Relaxed structures: Bi2Se3

In Bi2Se3, a fraction x of the Bi atoms was replaced by Sb. Every composition used one cell of 15 atoms with 6 of these sites, and the atoms and the lattice relaxed.

Bi2Se3 (C2/m), relaxed in HSE06+D3 (VASP):
{"group": "C2/m", "cell": {"a": 7.159, "b": 4.135, "c": 10.136, "beta": 103.64}, "sites": [["Bi", "4i", 0.1013, 0.5, 0.8043], ["Se", "2a", 0, 0, 0], ["Se", "4i", 0.2158, 0, 0.6482]]}

Bi2Se3 (C2/m), relaxed in rev-vdW-DF2 (VASP):
{"group": "C2/m", "cell": {"a": 7.226, "b": 4.172, "c": 9.93, "beta": 104.03}, "sites": [["Bi", "4i", 0.0997, 0.5, 0.7989], ["Se", "2a", 0, 0, 0], ["Se", "4i", 0.2119, 0, 0.6351]]}

Bi4Sb2Se9 (P-1), relaxed in rev-vdW-DF2 (VASP):
{"group": "P-1", "cell": {"a": 7.164, "b": 7.165, "c": 9.896, "alpha": 76.06, "beta": 83.08, "gamma": 60.01}, "sites": [["Bi", "2i", 0.1668, 0.5654, 0.8005], ["Bi", "2i", 0.4994, 0.1008, 0.1979], ["Sb", "2i", 0.1673, 0.7654, 0.2024], ["Se", "1e", 0.5, 0.5, 0], ["Se", "2i", 0.1554, 0.9672, 0.6366], ["Se", "2i", 0.1662, 0.1687, 0.9999], ["Se", "2i", 0.1684, 0.3903, 0.3637], ["Se", "2i", 0.4871, 0.714, 0.3638]]}

Bi4Sb2Se9 (P-1), relaxed in r2SCAN+D3(BJ) (VASP):
{"group": "P-1", "cell": {"a": 7.115, "b": 7.116, "c": 10.024, "alpha": 96.8, "beta": 96.8, "gamma": 119.98}, "sites": [["Bi", "2i", 0.1026, 0.6019, 0.8065], ["Bi", "2i", 0.4362, 0.2691, 0.8054], ["Sb", "2i", 0.2342, 0.0674, 0.2022], ["Se", "1d", 0.5, 0, 0], ["Se", "2i", 0.034, 0.8799, 0.6443], ["Se", "2i", 0.1704, 0.3386, 0.0002], ["Se", "2i", 0.2835, 0.7976, 0.3554], ["Se", "2i", 0.3945, 0.5625, 0.6446]]}

Bi2Sb4Se9 (P-1), relaxed in rev-vdW-DF2 (VASP):
{"group": "P-1", "cell": {"a": 7.101, "b": 7.101, "c": 9.833, "alpha": 83.11, "beta": 76.11, "gamma": 60.02}, "sites": [["Bi", "2i", 0.2683, 0.6658, 0.1982], ["Sb", "2i", 0.067, 0.6665, 0.8012], ["Sb", "2i", 0.3997, 0.9992, 0.8], ["Se", "1a", 0, 0, 0], ["Se", "2i", 0.1327, 0.3348, 0.6369], ["Se", "2i", 0.2109, 0.0138, 0.363], ["Se", "2i", 0.3344, 0.3323, 0.0001], ["Se", "2i", 0.4406, 0.6788, 0.6364]]}

BiSb5Se9 (Cm), relaxed in rev-vdW-DF2 (VASP):
{"group": "Cm", "cell": {"a": 7.067, "b": 12.241, "c": 9.811, "beta": 103.85}, "sites": [["Bi", "2a", 0.0654, 0, 0.1968], ["Sb", "2a", 0.2667, 0, 0.802], ["Sb", "4b", 0.0661, 0.3334, 0.199], ["Sb", "4b", 0.2678, 0.3338, 0.8011], ["Se", "2a", 0.1661, 0.5, 0.9979], ["Se", "2a", 0.3814, 0.5, 0.6377], ["Se", "2a", 0.4661, 0, 0.3643], ["Se", "4b", 0.1659, 0.1674, 0.998], ["Se", "4b", 0.379, 0.1658, 0.6384], ["Se", "4b", 0.4484, 0.3274, 0.3642]]}

BiSb5Se9 (Cm), relaxed in r2SCAN+D3(BJ) (VASP):
{"group": "Cm", "cell": {"a": 7.006, "b": 12.135, "c": 9.958, "beta": 103.54}, "sites": [["Bi", "2a", 0.2698, 0, 0.8091], ["Sb", "2a", 0.0656, 0, 0.1944], ["Sb", "4b", 0.0642, 0.3338, 0.1949], ["Sb", "4b", 0.268, 0.3334, 0.8038], ["Se", "2a", 0.1661, 0.5, 0.0022], ["Se", "2a", 0.3679, 0.5, 0.6445], ["Se", "2a", 0.4491, 0, 0.3531], ["Se", "4b", 0.1682, 0.1668, 0.0023], ["Se", "4b", 0.3888, 0.1736, 0.6447], ["Se", "4b", 0.4515, 0.3341, 0.3526]]}

Sb2Se3 (C2/m), relaxed in HSE06+D3 (VASP):
{"group": "C2/m", "cell": {"a": 6.944, "b": 4.008, "c": 10.0, "beta": 103.42}, "sites": [["Sb", "4i", 0.1026, 0.5, 0.808], ["Se", "2a", 0, 0, 0], ["Se", "4i", 0.2168, 0, 0.6508]]}

Sb2Se3 (C2/m), relaxed in rev-vdW-DF2 (VASP):
{"group": "C2/m", "cell": {"a": 7.035, "b": 4.062, "c": 9.779, "beta": 103.83}, "sites": [["Sb", "4i", 0.101, 0.5, 0.8021], ["Se", "2a", 0, 0, 0], ["Se", "4i", 0.2128, 0, 0.637]]}
